LaIr3B (Pm-3m)

LaIr3B was modelled from SmRh3B (Pm-3m) by replacing Rh by Ir, then replacing Sm by La.

We optimised the atoms and lattice with plane-wave PBEsol in VASP, keeping the symmetry. For comparison we relaxed it with the machine-learned potential PET-OMat-S.

Computing times, on virtual CPUs of a shared AMD EPYC server
Method | k-points | One run
PBEsol (VASP) | 10×10×10 | 50 s on 1 CPU
r2SCAN (VASP) | 10×10×10 | 2 min on 1 CPU
mBEEF (VASP) | 10×10×10 | 92 s on 1 CPU
PET-OMat-S | n/a | under 1 s on 1 CPU
One run is the wall time to compute the 5-atom cell from scratch, at fixed geometry with those k-points, plus any analysis of its bands, orbitals and charges, which differs between methods.

Optical values are for the mean permittivity over polarisations, from direct transitions, broadened by 0.1 eV or more, and lack excitons, local fields and phonons. They have a k-mesh of their own (22×22×22), which can leave them a few per cent off. Free electrons have Gaussian fillings of 0.2 eV here, and an assumed damping of 0.1 eV. In tests on known metals, the reflectance of orange or red light was typically 5 points off, but up to 30 in coloured ones such as copper and gold. In tests on known crystals, the index and extinction at 193 nm were typically 0.1 off, and at times 0.6. The density of states is a broadened average over interpolated bands, and can be 20% or more from the value at the Fermi level itself.

Property | PBEsol | PET-OMat-S
Formation energy (eV/atom) | −0.463 | −0.495
Volume per atom (Å³) | 15.47 | 15.98
Reflectance at 589 nm (%) | 48.7 | n/a
Refractive index at 589 nm | 4.15 | n/a
Extinction coefficient at 193 nm | 2.63 | n/a
Bulk modulus (GPa) | n/a | 201
Density of states at E_F (states/eV per atom) | 0.54 | n/a
Highest phonon at Γ (cm⁻¹) | 539 | 503

It has no band gap in PBEsol, and the states at the Fermi level are mainly Ir d.

At 0 K, PBEsol finds no imaginary vibration at the zone centre.

The crystal is cubic (Pm-3m). Its primitive cell in extended XYZ format, in Å:
5
Lattice="-4.2606 0 0 0 -4.2606 0 0 0 4.2606" pbc="T T T"
B -2.13 -2.13 2.13
Ir 0 -2.13 2.13
Ir -2.13 0 2.13
Ir -2.13 -2.13 0
La 0 0 0